Crystal record: Au3AgIn3Bi2 (C2221)

Au3AgIn3Bi2 was derived from Au3AgIn3Sb2 (I-4m2; itself made from AuIn2 by substitution) by rearranging the Ag and Sb atoms into a pattern of space group C2221, then replacing Sb by Bi.

How was it computed?
Structure relaxed by r2SCAN in our DFT code. Relaxed separately: PBEsol (our DFT code) and the machine-learned potential SevenNet-0.

Computing times, on virtual CPUs of a shared AMD EPYC server
Method | k-points | One run
r2SCAN (our DFT code) | 5×5×5 | 3.5 min on 2 CPUs
r2SCAN (VASP) | 5×5×5 | not given
PBEsol (our DFT code) | 5×5×5 | 2.3 min on 2 CPUs
OFR2 (VASP) | 5×5×5 | not given
r2SCAN+SOC (our DFT code) | 5×5×5 | 2.4 min on 8 CPUs
HSE06 (our DFT code) | 5×5×5 | 2.1 min on 16 CPUs
SevenNet-0 | n/a | under 1 s on 1 CPU
One run is the wall time to compute the 18-atom cell from scratch, at fixed geometry with those k-points, plus any analysis of its bands, orbitals and charges, which differs between methods.

The density of states is a broadened average over interpolated bands, and can be 20% or more from the value at the Fermi level itself.

Where are the atoms?
data_Au3AgIn3Bi2
_symmetry_space_group_name_H-M 'C2221'
_symmetry_Int_Tables_number 20
_cell_length_a 6.791
_cell_length_b 19.726
_cell_length_c 6.744
_cell_angle_alpha 90
_cell_angle_beta 90
_cell_angle_gamma 90
loop_
_atom_site_label
_atom_site_fract_x
_atom_site_fract_y
_atom_site_fract_z
Ag1 0 0.5822 0.25
Bi1 0 0.0839 0.75
In1 0 0.0832 0.25
In2 0 0.4261 0.25
In3 0 0.7398 0.25
Bi2 0 0.2526 0.25
Au1 0.2468 0.6628 0.0022
Au2 0.2533 0 0

What is known of its stability?
At 0 K, SevenNet-0 finds a vibration that is very soft or unstable.

What does the calculation predict?
Property | Method and value
Formation energy (eV/atom) | r2SCAN gives −0.102, PBEsol gives −0.086, SevenNet-0 gives −0.114
Volume per atom (Å³) | r2SCAN gives 25.10, PBEsol gives 24.47, SevenNet-0 gives 26.21
Density of states within 0.4 eV of E_F (states/eV per atom) | r2SCAN gives 0.35, PBEsol gives 0.36

It has no band gap in r2SCAN. It has none in HSE06 either.